Monoclinic NaGaP2S7 from first principles

This crystal was derived from NaCrP2S7 (C2; itself made from KCrP2S7 by substitution) by replacing Cr by Ga.

How was it computed?
We optimised the atoms and lattice with plane-wave PBE in VASP, keeping the symmetry. We then ran the hybrid HSE06 (VASP) on the result. For comparison we relaxed it with the machine-learned potential PET-OMat-S.

Computing times, on virtual CPUs of a shared server
Method | k-points | One run
PBE (VASP) | 4×4×4 | 3.5 min on 1 CPU
LAK (VASP) | 4×4×4 | 6.5 min on 2 CPUs
HSE06 (VASP) | 2×2×2 | 5.6 min on 2 CPUs
PET-OMat-S | n/a | under 1 s on 1 CPU
One run is the wall time to compute the 11-atom cell from scratch, at fixed geometry with those k-points, plus any analysis of its bands, orbitals and charges, which differs between methods.

A machine-learned potential finds that this structure, once disturbed, distorts and gains at least 16 meV per atom. The formation energy's elemental references include orthorhombic P and the S8 molecule. In PBE, the conduction edge lies off the points of symmetry and was only roughly located, which at times puts the electron mass 10% or more off.

Where are the atoms?
The crystal is monoclinic (C2). Its primitive cell in extended XYZ format, in Å:
11
Lattice="-6.5737 0.0125 -0.0052 0.8022 -6.5245 -0.0052 1.0349 1.1676 6.5287" pbc="T T T"
Na -0.195 -4.598 3.259
P 0.092 -2.323 0.471
P -2.42 -5.156 6.048
S -6.3 -0.23 -0.005
S -2.307 -0.164 5.076
S -1.483 -2.258 1.779
S -2.673 -3.601 4.74
S -2.519 -5.541 1.144
S 0.461 -2.178 5.374
S -4.851 -3.035 1.442
Ga -2.794 -3.337 -0.005

What does the calculation predict?
Band gap (eV): PBE gives 1.97, HSE06 gives 3.05
Formation energy (eV/atom): PBE gives −0.437, PET-OMat-S gives −0.449
Volume per atom (Å³): PBE gives 25.44, PET-OMat-S gives 25.42
Harmonic-mean electron mass (m_e): PBE gives 1.440

In PBE the gap is indirect; the valence edge is mainly S p; the conduction edge is mainly Ga s and S p. Local-orbital PBE in the program CP2K has no result, as its relaxation didn't settle in 14 steps.

What is known of its stability?
At 0 K, PET-OMat-S finds almost no stiffness against one strain.